Rb3Ag3As2 (R-3m)

This crystal was built from K3Ag3As2 (R-3m) by replacing K by Rb.

How was it computed?
VASP relaxed the cell in r2SCAN, with PBE PAW potentials (As, Rb_sv, Ag), a 450 eV cutoff, Gaussian smearing of 0.02 eV. That geometry also served for the hybrid PBE0@PBE (GPAW). A copy was also relaxed with PBEsol (VASP) and the machine-learned potential PET-OMat-S.

Computing times, on virtual CPUs of a shared Intel Xeon server
Method | k-points | One run
r2SCAN (VASP) | 5×5×5 | not given
PBEsol (VASP) | 5×5×5 | not given
SCAN (VASP) | 5×5×5 | not given
PBE0@PBE (GPAW) | 3×3×3 | 2.9 min on 4 CPUs
PET-OMat-S | n/a | under 1 s on 1 CPU
One run is the wall time to compute the 8-atom cell from scratch, at fixed geometry with those k-points, plus any analysis of its bands, orbitals and charges, which differs between methods.

The PBE0@PBE k-mesh misses a band edge, which was reached by a step of 0.16 eV along the r2SCAN bands.

Where are the atoms?
The crystal is trigonal, R-3m (No. 166, hexagonal axes), with a = 6.192 Å, c = 21.783 Å. Its sites are Rb 6c (0, 0, 0.0909), 3b (0, 0, 1/2); As 6c (0, 0, 0.2499); Ag 9e (0, 1/2, 0).

What does the calculation predict?
Property | r2SCAN | PBE0@PBE | PBEsol | PET-OMat-S
Band gap (eV) | 1.63 | 2.63 | 1.29 | n/a
Formation energy (eV/atom) | −0.440 | n/a | −0.319 | −0.340
Volume per atom (Å³) | 30.14 | n/a | 29.05 | 31.77
Bulk modulus (GPa) | n/a | n/a | n/a | 19
Harmonic-mean electron mass (m_e) | 0.337 | n/a | 0.305 | n/a
Highest TO phonon at Γ (cm⁻¹) | n/a | n/a | 238 | 218

In r2SCAN the valence edge is mainly As p and Ag d; the conduction edge is mainly Ag p and As p.

What is known of its stability?
At 0 K, PBEsol finds no imaginary vibration at the zone centre.